Relaxed structures: CoNi2Si6

In CoNi2Si6, every Co atom was replaced by Ru, Ir or Pt. Each began in the structure of CoNi2Si6, and the atoms and the lattice relaxed within its symmetry.

CoNi2Si6 (P-3m1), relaxed in PBE (GPAW):
{"group": "P-3m1", "cell": {"a": 3.812, "c": 9.425}, "sites": [["Co", "1b", 0, 0, 0.5], ["Ni", "2d", "1/3", "2/3", 0.1659], ["Si", "2c", 0, 0, 0.2565], ["Si", "2d", "1/3", "2/3", 0.42], ["Si", "2d", "1/3", "2/3", 0.9168]]}

RuNi2Si6 (P-3m1), unstable to distortion according to a learned potential, relaxed in PBE (GPAW):
{"group": "P-3m1", "cell": {"a": 3.895, "c": 9.628}, "sites": [["Ni", "2d", "1/3", "2/3", 0.1583], ["Ru", "1b", 0, 0, 0.5], ["Si", "2c", 0, 0, 0.2453], ["Si", "2d", "1/3", "2/3", 0.4063], ["Si", "2d", "1/3", "2/3", 0.9149]]}

IrNi2Si6 (P-3m1), relaxed in PBE (GPAW):
{"group": "P-3m1", "cell": {"a": 3.915, "c": 9.65}, "sites": [["Ir", "1b", 0, 0, 0.5], ["Ni", "2d", "1/3", "2/3", 0.1604], ["Si", "2c", 0, 0, 0.2431], ["Si", "2d", "1/3", "2/3", 0.4049], ["Si", "2d", "1/3", "2/3", 0.9174]]}

PtNi2Si6 (P-3m1), held on the lattice of CoNi2Si6, relaxed in PBE (GPAW):
{"group": "P-3m1", "cell": {"a": 3.812, "c": 9.426}, "sites": [["Ni", "2d", "1/3", "2/3", 0.1604], ["Pt", "1b", 0, 0, 0.5], ["Si", "2c", 0, 0, 0.2361], ["Si", "2d", "1/3", "2/3", 0.399], ["Si", "2d", "1/3", "2/3", 0.9182]]}
